Relaxed structures: Cd7S2Se3Te2

In Cd7S2Se3Te2, one Te atom in 6 (site 1 of 2) was replaced by Cl, I or Bi. All runs used one cell of 42 atoms, in which the atoms and the lattice relaxed.

Cd7S2Se3Te2 (Cm), relaxed in r2SCAN:
{"group": "Cm", "cell": {"a": 7.566, "b": 4.368, "c": 25.146, "beta": 95.76}, "sites": [["Cd", "2a", 0.0766, 0.5, 0.7299], ["Cd", "2a", 0.1434, 0, 0.4302], ["Cd", "2a", 0.2135, 0.5, 0.1405], ["Cd", "2a", 0.2864, 0, 0.8592], ["Cd", "2a", 0.3569, 0.5, 0.5706], ["Cd", "2a", 0.4236, 0, 0.2709], ["Cd", "2a", 0.5, 0.5, 0.9999], ["S", "2a", 0.1104, 0.5, 0.8313], ["S", "2a", 0.2475, 0.5, 0.2424], ["Se", "2a", 0.0353, 0, 0.106], ["Se", "2a", 0.1786, 0, 0.5358], ["Se", "2a", 0.3218, 0, 0.9655], ["Te", "2a", 0.3946, 0.5, 0.6837], ["Te", "2a", 0.4614, 0, 0.3841]]}

Cd7S2Se3Te2 (Cm), relaxed in PBEsol:
{"group": "Cm", "cell": {"a": 7.49, "b": 4.325, "c": 24.956, "beta": 95.75}, "sites": [["Cd", "2a", 0, 0, 0.9999], ["Cd", "2a", 0.0767, 0.5, 0.7302], ["Cd", "2a", 0.1434, 0, 0.4304], ["Cd", "2a", 0.2135, 0.5, 0.1407], ["Cd", "2a", 0.2864, 0, 0.8591], ["Cd", "2a", 0.3569, 0.5, 0.5708], ["Cd", "2a", 0.4235, 0, 0.2705], ["S", "2a", 0.1104, 0.5, 0.8312], ["S", "2a", 0.2476, 0.5, 0.2426], ["Se", "2a", 0.0353, 0, 0.1061], ["Se", "2a", 0.1786, 0, 0.5358], ["Se", "2a", 0.3218, 0, 0.9654], ["Te", "2a", 0.3945, 0.5, 0.6835], ["Te", "2a", 0.4613, 0, 0.3839]]}

Cl substituting for Te (site 1 of 2) in Cd7S2Se3Te2 (Cm), 1 in 6, relaxed in r2SCAN:
42
Lattice="6.5456 -3.7791 0.0014 6.5445 3.7772 0.0007 -2.1778 1.2574 25.0929" pbc="T T T"
Cd 0 0 0.022
Cd 4.363 0 0.023
Cd 8.726 -0.001 0.003
Se 0 0 2.676
Se 4.364 0 2.677
Se 8.726 -0.001 2.663
Cd 2.182 1.263 3.539
Cd 6.548 1.256 3.541
Cd 10.905 1.256 3.54
S 2.182 1.26 6.096
S 6.546 1.258 6.099
S 10.908 1.257 6.097
Cd 2.183 -1.259 6.785
Cd 6.545 -1.261 6.785
Cd 4.364 2.518 6.785
Te 2.189 -1.258 9.646
Te 6.547 -1.268 9.647
Te 4.361 2.519 9.646
Cd 4.373 0.002 10.788
Cd 8.723 0.001 10.787
Cd 6.547 3.768 10.788
Se 4.37 0.001 13.466
Se 8.724 0 13.465
Se 6.547 3.771 13.466
Cd 6.548 1.257 14.219
Cd 4.366 -2.521 14.26
Cd 2.184 1.258 14.26
Te 4.367 -2.521 17.119
Te 2.185 1.257 17.118
Cl 6.548 1.257 17.223
Cd 2.188 -1.26 18.34
Cd 6.549 -1.266 18.341
Cd 4.364 2.518 18.34
S 6.548 -1.223 20.831
S 4.399 2.497 20.831
S 8.696 2.497 20.831
Cd 0.003 0.028 21.581
Cd 4.341 -0.017 21.582
Cd 8.756 -0.018 21.583
Se 0.004 0.004 24.228
Se 4.361 -0.006 24.229
Se 8.736 -0.006 24.229

Cl substituting for Te (site 1 of 2) in Cd7S2Se3Te2 (Cm), 1 in 6, relaxed in PBEsol:
42
Lattice="6.4865 -3.745 0.0018 6.4846 3.7417 0.0009 -2.1569 1.2453 24.8672" pbc="T T T"
Cd -0.001 0 0.019
Cd 4.323 0 0.02
Cd 8.646 -0.002 -0.001
Se 8.647 -0.002 2.637
Se 0 0 2.651
Se 4.324 -0.001 2.652
Cd 6.489 1.244 3.511
Cd 10.806 1.243 3.511
Cd 2.162 1.251 3.509
S 2.163 1.247 6.045
S 6.487 1.245 6.047
S 10.81 1.244 6.047
Cd 6.487 -1.251 6.725
Cd 2.164 -1.249 6.724
Cd 4.325 2.493 6.724
Te 6.488 -1.254 9.557
Te 2.168 -1.248 9.556
Te 4.323 2.494 9.556
Cd 4.331 -0.001 10.692
Cd 8.647 -0.002 10.692
Cd 6.488 3.736 10.692
Se 0.003 0.004 13.342
Se 4.322 -0.006 13.342
Se 8.656 -0.007 13.342
Cd 6.489 1.244 14.055
Cd 4.328 -2.499 14.155
Cd 2.166 1.245 14.154
Te 4.329 -2.499 16.975
Te 2.166 1.245 16.974
Cl 6.489 1.244 17.071
Cd 6.491 -1.241 18.176
Cd 4.338 2.486 18.175
Cd 8.642 2.485 18.176
S 6.489 -1.214 20.65
S 4.359 2.474 20.648
S 8.618 2.473 20.65
Cd 0.003 0.027 21.379
Cd 4.302 -0.017 21.38
Cd 8.676 -0.019 21.38
Se 0.004 0.004 24.008
Se 4.322 -0.006 24.009
Se 8.657 -0.007 24.009

I substituting for Te (site 1 of 2) in Cd7S2Se3Te2 (Cm), 1 in 6, relaxed in r2SCAN:
42
Lattice="6.5738 -3.7954 0.0014 6.5725 3.7932 0.0007 -2.1871 1.2627 25.1988" pbc="T T T"
Cd 0 0 0.047
Cd 4.382 -0.001 0.047
Cd 8.764 -0.002 0.043
Se 0 0 2.703
Se 4.382 -0.001 2.704
Se 8.765 -0.002 2.701
Cd 2.191 1.265 3.556
Cd 6.574 1.263 3.555
Cd 10.955 1.262 3.558
S 4.383 -2.531 6.116
S 2.191 1.264 6.115
S 6.574 1.263 6.113
Cd 2.192 -1.266 6.788
Cd 6.574 -1.266 6.789
Cd 4.383 2.528 6.788
Te 6.575 -1.257 9.654
Te 4.392 2.523 9.653
Te 8.757 2.522 9.654
Cd 0.002 0.013 10.776
Cd 4.372 -0.009 10.777
Cd 8.778 -0.01 10.777
Se 0.002 0.023 13.458
Se 4.363 -0.014 13.459
Se 8.787 -0.015 13.459
Cd 6.575 1.262 14.046
Cd 4.385 -2.532 14.296
Cd 2.193 1.263 14.296
Te 4.386 -2.532 17.184
Te 2.195 1.262 17.184
I 6.577 1.262 17.196
Cd 6.578 -1.443 18.514
Cd 2.346 -1.18 18.514
Cd 4.235 2.613 18.513
S 6.577 -1.251 20.988
S 4.4 2.518 20.987
S 8.752 2.518 20.988
Cd 0.004 0.013 21.73
Cd 4.372 -0.011 21.731
Cd 8.781 -0.011 21.731
Se 0.004 -0.001 24.376
Se 4.385 -0.003 24.377
Se 8.769 -0.004 24.378

I substituting for Te (site 1 of 2) in Cd7S2Se3Te2 (Cm), 1 in 6, relaxed in PBEsol:
42
Lattice="6.5098 -3.7584 0.0019 6.5084 3.756 0.001 -2.1645 1.2496 24.9642" pbc="T T T"
Cd 0 0 0.044
Cd 4.339 -0.001 0.044
Cd 8.679 -0.002 0.039
Se 0 0 2.677
Se 4.339 -0.001 2.678
Se 8.679 -0.002 2.674
Cd 10.848 1.25 3.53
Cd 2.17 1.253 3.528
Cd 6.51 1.25 3.527
S 4.34 -2.506 6.066
S 2.17 1.252 6.065
S 6.509 1.251 6.063
Cd 2.17 -1.253 6.728
Cd 6.51 -1.254 6.729
Cd 4.34 2.503 6.728
Te 6.511 -1.246 9.564
Te 4.349 2.498 9.563
Te 8.673 2.498 9.564
Cd 0.003 0.011 10.681
Cd 4.331 -0.008 10.682
Cd 8.692 -0.009 10.682
Se 0.002 0.023 13.335
Se 4.321 -0.014 13.336
Se 8.702 -0.015 13.336
Cd 6.512 1.25 13.942
Cd 4.342 -2.507 14.171
Cd 2.172 1.251 14.17
Te 4.345 -2.508 17.023
Te 2.175 1.249 17.022
I 6.514 1.248 17.029
Cd 6.515 -1.415 18.335
Cd 2.312 -1.177 18.334
Cd 4.208 2.58 18.334
S 6.514 -1.238 20.791
S 4.359 2.492 20.79
S 8.667 2.491 20.791
Cd 0.005 0.014 21.517
Cd 4.329 -0.012 21.518
Cd 8.699 -0.013 21.519
Se 0.005 -0.002 24.143
Se 4.343 -0.004 24.144
Se 8.686 -0.005 24.145

Bi substituting for Te (site 1 of 2) in Cd7S2Se3Te2 (Cm), 1 in 6, relaxed in r2SCAN:
42
Lattice="6.529 -3.7695 0.0005 6.5287 3.7691 0.0002 -2.175 1.2557 25.2243" pbc="T T T"
Cd 0 0.001 0.021
Cd 4.352 0 0.021
Cd 8.706 0 0.033
Se 0 0.001 2.675
Se 4.352 -0.001 2.676
Se 8.706 -0.001 2.685
Cd 4.354 -2.512 3.556
Cd 2.176 1.254 3.556
Cd 6.527 1.257 3.552
S 4.353 -2.513 6.104
S 2.177 1.256 6.103
S 6.529 1.256 6.098
Cd 6.53 -1.255 6.826
Cd 4.354 2.512 6.826
Cd 8.704 2.511 6.826
Te 6.53 -1.242 9.657
Te 4.366 2.505 9.656
Te 8.693 2.505 9.657
Cd 0.001 0.02 10.822
Cd 4.335 -0.011 10.822
Cd 8.724 -0.011 10.823
Se 0 0.025 13.463
Se 4.331 -0.013 13.463
Se 8.728 -0.014 13.464
Cd 6.53 1.256 14.295
Cd 4.353 -2.513 14.384
Cd 2.176 1.256 14.383
Bi 6.529 1.256 17.134
Te 4.354 -2.514 17.252
Te 2.178 1.255 17.252
Cd 6.531 -1.21 18.473
Cd 4.395 2.488 18.475
Cd 8.666 2.487 18.473
S 6.53 -1.274 21.007
S 2.192 -1.249 21.007
S 4.339 2.52 21.008
Cd 4.366 0.006 21.717
Cd 8.693 0.007 21.718
Cd 6.53 3.755 21.717
Se 4.357 0.001 24.376
Se 8.704 0 24.376
Se 6.53 3.765 24.376

Bi substituting for Te (site 1 of 2) in Cd7S2Se3Te2 (Cm), 1 in 6, relaxed in PBEsol:
42
Lattice="6.4636 -3.7317 -0.0012 6.4636 3.7318 -0.0006 -2.158 1.2459 25.0516" pbc="T T T"
Cd 0 0.001 0.026
Cd 4.308 0 0.025
Cd 8.618 0 0.036
Se -0.001 0.002 2.658
Se 4.307 0 2.658
Se 8.618 0 2.666
Cd 4.31 -2.486 3.537
Cd 2.154 1.242 3.538
Cd 6.461 1.245 3.532
S 4.309 -2.487 6.066
S 2.154 1.244 6.066
S 6.462 1.245 6.059
Cd 6.463 -1.242 6.771
Cd 4.309 2.488 6.771
Cd 8.616 2.487 6.771
Te 6.462 -1.225 9.582
Te 4.323 2.48 9.583
Te 8.601 2.479 9.582
Cd -0.002 0.025 10.749
Cd 4.286 -0.011 10.748
Cd 8.638 -0.011 10.749
Se -0.002 0.029 13.366
Se 4.283 -0.013 13.365
Se 8.64 -0.013 13.365
Cd 6.462 1.245 14.174
Cd 4.308 -2.487 14.287
Cd 2.153 1.245 14.288
Bi 6.462 1.245 16.995
Te 4.307 -2.486 17.127
Te 2.152 1.245 17.128
Cd 6.461 -1.197 18.359
Cd 4.346 2.466 18.357
Cd 8.576 2.467 18.359
S 6.461 -1.258 20.862
S 2.165 -1.235 20.863
S 4.293 2.497 20.861
Cd 4.318 0.009 21.57
Cd 8.604 0.008 21.57
Cd 6.46 3.72 21.57
Se 4.308 0.004 24.206
Se 8.612 0.003 24.206
Se 6.46 3.731 24.206
